Relaxed structures: In2AlNP2

Films of In2AlNP2 with (11-20) faces were cut to different thicknesses. Each has the bulk's composition, and bare surfaces. Indices refer to the conventional cell of the ordered crystal (P3m1). The in-plane lattice was held at the bulk's, and all atoms relaxed.

The (11-20) surface of In2AlNP2 (P3m1), 3.8 Å film, relaxed in PBEsol (GPAW):
12
Lattice="9.5111 0 0 0 6.6494 0 0 0 14.9207" pbc="T T F"
P 8.525 1.377 6.021
P 5.53 5.643 6.25
N 2.184 3.503 6.966
Al 6.508 0.943 7.112
In 0.156 3.238 7.24
In 3.253 5.244 7.198
In 3.253 1.92 7.723
In 0.156 6.562 7.681
Al 6.508 4.268 7.809
N 2.184 0.178 7.954
P 5.53 2.318 8.671
P 8.525 4.702 8.9

The (11-20) surface of In2AlNP2 (P3m1), 5.8 Å film, relaxed in PBEsol (GPAW):
18
Lattice="9.5111 0 0 0 6.6494 0 0 0 16.8414" pbc="T T F"
P 8.766 0.989 6.076
P 5.533 5.532 6.268
In 0.23 3.192 6.674
N 2.283 3.484 6.723
Al 6.541 0.914 6.809
In 3.101 5.398 6.893
N 2.277 0.147 8.421
In 0.089 0.193 8.421
In 2.96 2.261 8.421
P 5.544 2.339 8.421
P 8.525 4.572 8.421
Al 6.163 4.664 8.421
In 3.101 5.398 9.949
Al 6.541 0.914 10.032
N 2.283 3.484 10.118
In 0.23 3.192 10.168
P 5.533 5.532 10.573
P 8.766 0.989 10.765

The (11-20) surface of In2AlNP2 (P3m1), 7.7 Å film, relaxed in PBEsol (GPAW):
24
Lattice="9.5111 0 0 0 6.6494 0 0 0 18.7621" pbc="T T F"
P 8.732 1.016 5.971
P 5.563 5.515 6.259
In 0.23 3.149 6.737
Al 6.563 0.878 6.886
N 2.275 3.492 6.858
In 3.196 5.361 7.079
In 0.139 0.129 8.21
Al 6.259 4.559 8.308
In 2.937 2.224 8.425
P 5.514 2.297 8.437
N 2.298 0.101 8.463
P 8.605 4.526 8.462
P 8.605 1.201 10.3
N 2.298 3.426 10.299
In 2.937 5.549 10.337
P 5.514 5.622 10.325
Al 6.259 1.235 10.454
In 0.139 3.453 10.552
In 3.196 2.036 11.683
N 2.275 0.168 11.904
Al 6.563 4.203 11.876
In 0.23 6.473 12.025
P 5.563 2.19 12.503
P 8.732 4.341 12.791
